Relaxed structures: Hf2Nb2CN3

Films of Hf2Nb2CN3 with (110) faces were cut to different thicknesses. Each has the bulk's composition, and bare surfaces. Indices refer to the conventional cell of the ordered crystal (P2/m). The in-plane lattice was held at the bulk's, and all atoms relaxed.

Hf2Nb2CN3 (P2/m), relaxed in PBEsol:
{"group": "P2/m", "cell": {"a": 5.319, "b": 3.085, "c": 5.41, "beta": 91.0}, "sites": [["C", "1a", 0, 0, 0], ["Hf", "2n", 0.17, 0.5, 0.7503], ["N", "1c", 0, 0, 0.5], ["N", "1e", 0.5, 0.5, 0], ["N", "1h", 0.5, 0.5, 0.5], ["Nb", "2m", 0.3276, 0, 0.2444]]}

The (110) surface of Hf2Nb2CN3 (P2/m), 5.3 Å film, relaxed in r2SCAN:
16
Lattice="5.4584 -0.0068 0 -0.1018 6.1807 0 0 0 17.4296" pbc="T T F"
Hf 1.309 6.16 6.688
Nb 1.316 3.069 6.846
C -0.012 1.543 7.281
N 2.712 1.555 7.363
N -0.014 4.642 7.37
N 2.677 4.666 7.389
Nb 4.156 0.015 8.133
Hf 4.07 3.113 8.109
Hf 1.383 1.547 9.321
Nb 1.297 4.645 9.297
N 2.674 6.175 10.04
N 0.009 0.025 10.059
C 0.006 3.124 10.148
N 2.741 3.105 10.066
Nb 4.137 1.592 10.584
Hf 4.042 4.681 10.742

The (110) surface of Hf2Nb2CN3 (P2/m), 5.3 Å film, relaxed in PBEsol:
16
Lattice="5.4096 0.0003 0 -0.0929 6.1482 0 0 0 17.4296" pbc="T T F"
Hf 1.307 6.136 6.684
Nb 1.317 3.066 6.854
C -0.01 1.537 7.293
N 2.699 1.548 7.36
N -0.009 4.626 7.386
N 2.662 4.646 7.398
Nb 4.115 0.019 8.137
Hf 4.039 3.102 8.123
Hf 1.371 1.541 9.307
Nb 1.295 4.624 9.293
N 0.01 0.017 10.044
N 2.655 6.145 10.032
C 0.01 3.106 10.137
N 2.711 3.095 10.07
Nb 4.093 1.578 10.575
Hf 4.01 4.655 10.746

The (110) surface of Hf2Nb2CN3 (P2/m), 8.0 Å film, relaxed in r2SCAN:
24
Lattice="5.4584 -0.0068 0 -0.1018 6.1807 0 0 0 20.098" pbc="T T F"
Hf 1.343 6.161 6.644
Nb 1.352 3.087 6.804
C 0.005 1.537 7.25
N -0.001 4.649 7.347
N 2.747 1.536 7.354
N 2.713 4.674 7.392
Nb 4.199 0.039 8.141
Hf 4.106 3.102 8.138
Hf 1.386 1.546 9.213
Nb 1.312 4.638 9.237
N 0.047 0.021 10.049
N 2.776 0.018 10.049
C -0.004 3.112 10.049
N 2.725 3.108 10.049
Nb 4.138 1.578 10.861
Hf 4.065 4.67 10.885
Hf 1.344 3.114 11.96
Nb 1.252 6.177 11.957
N 2.737 1.542 12.706
N 2.704 4.68 12.744
N -0.007 1.574 12.751
C -0.013 4.686 12.848
Nb 4.099 3.13 13.294
Hf 4.108 0.055 13.454

The (110) surface of Hf2Nb2CN3 (P2/m), 8.0 Å film, relaxed in PBEsol:
24
Lattice="5.4096 0.0003 0 -0.0929 6.1482 0 0 0 20.098" pbc="T T F"
Hf 1.338 6.139 6.647
Nb 1.35 3.077 6.821
C 0.005 1.53 7.271
N 2.732 1.528 7.36
N 0.003 4.634 7.368
N 2.696 4.657 7.405
Nb 4.154 0.035 8.158
Hf 4.07 3.094 8.156
Hf 1.377 1.541 9.215
Nb 1.31 4.619 9.237
N 0.047 0.021 10.049
N 2.751 0.021 10.049
C 0 3.095 10.049
N 2.705 3.095 10.049
Nb 4.1 1.572 10.861
Hf 4.033 4.65 10.883
Nb 1.348 0.008 11.94
Hf 1.34 3.097 11.942
N 2.713 1.534 12.693
N -0.002 1.557 12.73
N 2.678 4.663 12.738
C -0.005 4.66 12.827
Nb 4.06 3.113 13.277
Hf 4.072 0.052 13.451

The (110) surface of Hf2Nb2CN3 (P2/m), 10.7 Å film, relaxed in r2SCAN:
32
Lattice="5.4584 -0.0068 0 -0.1018 6.1807 0 0 0 22.7664" pbc="T T F"
Hf 1.348 6.165 6.631
Nb 1.36 3.09 6.788
C 0.013 1.539 7.246
N 2.755 1.542 7.341
N 0.005 4.657 7.339
N 2.722 4.676 7.381
Hf 4.111 3.106 8.136
Nb 4.201 0.042 8.152
Hf 1.399 1.54 9.188
Nb 1.324 4.643 9.197
N 0.04 0.023 10.027
C -0.003 3.108 10.025
N 2.742 3.1 10.044
N 2.784 0.018 10.056
Nb 4.167 1.595 10.867
Hf 4.091 4.668 10.907
Hf 1.358 3.104 11.859
Nb 1.281 6.177 11.9
N 0.052 1.575 12.74
N 2.767 1.573 12.71
C -0.007 4.671 12.741
N 2.707 4.672 12.722
Hf 4.151 0.051 13.579
Nb 4.125 3.129 13.57
Nb 1.35 1.549 14.615
Hf 1.338 4.666 14.631
N 2.796 0.049 15.425
N -0.014 3.121 15.427
N 2.727 3.096 15.386
C 0.079 0.059 15.521
Nb 4.089 4.682 15.978
Hf 4.101 1.608 16.135

The (110) surface of Hf2Nb2CN3 (P2/m), 10.7 Å film, relaxed in PBEsol:
32
Lattice="5.4096 0.0003 0 -0.0929 6.1482 0 0 0 22.7664" pbc="T T F"
Hf 1.342 6.142 6.642
Nb 1.358 3.079 6.814
C 0.011 1.532 7.272
N 2.74 1.532 7.355
N 0.009 4.641 7.367
N 2.705 4.659 7.401
Nb 4.157 0.038 8.171
Hf 4.075 3.098 8.161
Hf 1.39 1.537 9.198
Nb 1.322 4.622 9.209
N 0.044 0.023 10.038
C 0.001 3.091 10.035
N 2.762 0.025 10.06
N 2.724 3.087 10.051
Nb 4.128 1.585 10.881
Hf 4.055 4.649 10.912
Nb 1.375 0.005 11.885
Hf 1.355 3.089 11.855
N 0.049 1.566 12.729
N 2.741 1.566 12.706
C 0 4.647 12.731
N 2.686 4.651 12.716
Hf 4.113 0.053 13.568
Nb 4.088 3.117 13.557
Nb 1.346 1.552 14.595
Hf 1.335 4.641 14.606
N 2.763 0.058 15.412
N -0.008 3.097 15.399
N 2.705 3.079 15.365
C 0.082 0.058 15.495
Nb 4.052 4.659 15.953
Hf 4.068 1.596 16.125

The (110) surface of Hf2Nb2CN3 (P2/m), 13.3 Å film, relaxed in r2SCAN:
40
Lattice="5.4584 -0.0068 0 -0.1018 6.1807 0 0 0 25.4349" pbc="T T F"
Hf 1.352 6.164 6.622
Nb 1.362 3.089 6.78
C 0.016 1.537 7.236
N 2.758 1.54 7.334
N 0.007 4.657 7.332
N 2.725 4.676 7.374
Nb 4.206 0.041 8.143
Hf 4.114 3.104 8.131
Hf 1.402 1.541 9.177
Nb 1.327 4.646 9.187
N 0.044 0.023 10.018
N 2.793 0.02 10.042
C -0.002 3.108 10.017
N 2.747 3.1 10.034
Nb 4.169 1.595 10.875
Hf 4.09 4.669 10.9
Hf 1.371 3.104 11.838
Nb 1.395 0.002 11.869
N 0.045 1.577 12.717
N 2.774 1.574 12.717
C -0.006 4.667 12.717
N 2.723 4.664 12.717
Hf 4.178 0.043 13.597
Nb 4.154 3.145 13.566
Hf 1.357 4.659 14.535
Nb 1.379 1.552 14.559
C 0.092 0.045 15.418
N 2.802 0.047 15.401
N 0.046 3.131 15.417
N 2.756 3.127 15.393
Nb 4.12 4.681 16.248
Hf 4.147 1.606 16.258
Hf 1.435 0.043 17.304
Nb 1.342 3.106 17.292
N 2.791 1.607 18.101
N -0.019 4.678 18.103
N 2.721 4.652 18.061
C 0.074 1.617 18.199
Nb 4.187 0.058 18.655
Hf 4.095 3.164 18.812

The (110) surface of Hf2Nb2CN3 (P2/m), 13.3 Å film, relaxed in PBEsol:
40
Lattice="5.4096 0.0003 0 -0.0929 6.1482 0 0 0 25.4349" pbc="T T F"
Hf 1.349 6.141 6.64
Nb 1.363 3.079 6.813
C 0.017 1.531 7.27
N 2.746 1.53 7.354
N 0.015 4.64 7.367
N 2.711 4.659 7.401
Nb 4.164 0.037 8.17
Hf 4.081 3.096 8.163
Hf 1.395 1.538 9.194
Nb 1.328 4.625 9.206
N 0.051 0.023 10.036
C 0.004 3.091 10.035
N 2.732 3.087 10.048
N 2.771 0.026 10.056
Nb 4.133 1.583 10.894
Hf 4.058 4.651 10.911
Hf 1.369 3.09 11.842
Nb 1.387 0.008 11.867
N 0.047 1.569 12.717
N 2.751 1.569 12.717
C 0 4.643 12.717
N 2.705 4.643 12.717
Hf 4.134 0.048 13.593
Nb 4.116 3.13 13.568
Nb 1.37 1.555 14.541
Hf 1.352 4.635 14.524
C 0.089 0.046 15.4
N 2.771 0.051 15.386
N 0.043 3.114 15.399
N 2.732 3.112 15.379
Hf 4.108 1.6 16.241
Nb 4.082 4.661 16.228
Hf 1.422 0.042 17.272
Nb 1.339 3.101 17.265
N 2.699 4.627 18.034
N 2.757 1.608 18.081
N -0.014 4.646 18.068
C 0.077 1.607 18.165
Nb 4.14 0.059 18.621
Hf 4.061 3.145 18.795
